Monoclinic Ti2SSe3 from first principles

Ti2SSe3 was built from Hf2SSe3 (C2/m; itself made from HfSe2 by substitution) by replacing Hf by Ti.

How was it computed?
We optimised the atoms and lattice with plane-wave rVV10 in the DFT code, keeping the symmetry.

Computing times, on virtual CPUs of a shared AMD EPYC server
Method | k-points | One run
rVV10 | 8×8×8 | 97 s on 2 CPUs
One run is the wall time to compute the 12-atom cell from scratch, at fixed geometry with those k-points, plus any analysis of its bands, orbitals and charges, which differs between methods.

The formation energy's elemental references include the S8 molecule. The density of states is a broadened average over interpolated bands, and can be 20% or more from the value at the Fermi level itself. The geometry comes from the rVV10 functional, which tends to make lattice constants too large, by up to about 3%.

Where are the atoms?
{"space_group": "C2/m (No. 12)", "abc_angstrom": [13.488, 3.54, 12.266], "angles": [90, 116.42, 90], "sites": [["S", "4i", 0.3859, 0, 0.1096], ["Se", "4i", 0.129, 0, 0.6485], ["Se", "4i", 0.1317, 0, 0.1452], ["Se", "4i", 0.3714, 0, 0.6043], ["Ti", "4i", 0.0025, 0, 0.7554], ["Ti", "2b", 0, 0.5, 0], ["Ti", "2d", 0, 0.5, 0.5]]}

What does the calculation predict?
Property | rVV10
Formation energy (eV/atom) | −1.172
Volume per atom (Å³) | 21.85
Density of states within 0.4 eV of E_F (states/eV per atom) | 0.37
Highest phonon at Γ (cm⁻¹) | 326

It has no band gap in rVV10, and the states at the Fermi level are mainly Ti d and Se p.

What is known of its stability?
At 0 K, rVV10 finds it unstable, with imaginary vibration at the zone centre (down to 56i cm⁻¹).